Relaxed structures: InGa3P2As2

In InGa3P2As2, every In atom was replaced by Al or Sb. Each began in the structure of InGa3P2As2, and the atoms and the lattice relaxed within its symmetry.

InGa3P2As2 (Cm), relaxed in LDA (SIESTA):
{"group": "Cm", "cell": {"a": 13.217, "b": 3.986, "c": 6.922, "beta": 99.94}, "sites": [["As", "2a", 0.3025, 0, 0.4344], ["As", "2a", 0.3157, 0.5, 0.939], ["Ga", "2a", 0.0043, 0, 0.0009], ["Ga", "2a", 0.2441, 0.5, 0.2431], ["Ga", "2a", 0.2487, 0, 0.7549], ["In", "2a", 0.0028, 0.5, 0.5002], ["P", "2a", 0.0635, 0.5, 0.1728], ["P", "2a", 0.0684, 0, 0.7047]]}

AlGa3P2As2 (Cm), relaxed in r2SCAN (VASP):
{"group": "Cm", "cell": {"a": 13.048, "b": 3.933, "c": 6.81, "beta": 100.04}, "sites": [["Al", "2a", 0.4961, 0, 0.4984], ["As", "2a", 0.187, 0.5, 0.5625], ["As", "2a", 0.1873, 0, 0.0624], ["Ga", "2a", 0.2537, 0.5, 0.2513], ["Ga", "2a", 0.254, 0, 0.7513], ["Ga", "2a", 0.4963, 0.5, 0.9989], ["P", "2a", 0.4378, 0, 0.8125], ["P", "2a", 0.4378, 0.5, 0.3127]]}

AlGa3P2As2 (Cm), relaxed in LDA (SIESTA):
{"group": "Cm", "cell": {"a": 12.998, "b": 3.918, "c": 6.786, "beta": 100.03}, "sites": [["Al", "2a", 0.496, 0, 0.4983], ["As", "2a", 0.1871, 0.5, 0.5625], ["As", "2a", 0.1871, 0, 0.0624], ["Ga", "2a", 0.2539, 0.5, 0.2514], ["Ga", "2a", 0.2542, 0, 0.7515], ["Ga", "2a", 0.496, 0.5, 0.9988], ["P", "2a", 0.4379, 0.5, 0.3124], ["P", "2a", 0.4379, 0, 0.8127]]}

SbGa3P2As2 (Cm), relaxed in PBEsol (VASP):
{"group": "Cm", "cell": {"a": 14.374, "b": 3.945, "c": 6.697, "beta": 113.36}, "sites": [["As", "2a", 0.3165, 0, 0.5294], ["As", "2a", 0.3245, 0.5, 0.0086], ["Ga", "2a", 0.2414, 0, 0.7952], ["Ga", "2a", 0.2539, 0.5, 0.3026], ["Ga", "2a", 0.4956, 0.5, 0.9397], ["P", "2a", 0.0616, 0, 0.656], ["P", "2a", 0.077, 0.5, 0.1295], ["Sb", "2a", 0.4795, 0, 0.389]]}

SbGa3P2As2 (Cm), relaxed in LDA (SIESTA):
{"group": "Cm", "cell": {"a": 14.362, "b": 3.937, "c": 6.708, "beta": 113.01}, "sites": [["As", "2a", 0.3148, 0, 0.5249], ["As", "2a", 0.3241, 0.5, 0.0064], ["Ga", "2a", 0.2418, 0, 0.7944], ["Ga", "2a", 0.2534, 0.5, 0.2991], ["Ga", "2a", 0.4956, 0.5, 0.9423], ["P", "2a", 0.0624, 0, 0.6599], ["P", "2a", 0.0771, 0.5, 0.1296], ["Sb", "2a", 0.4808, 0, 0.3934]]}
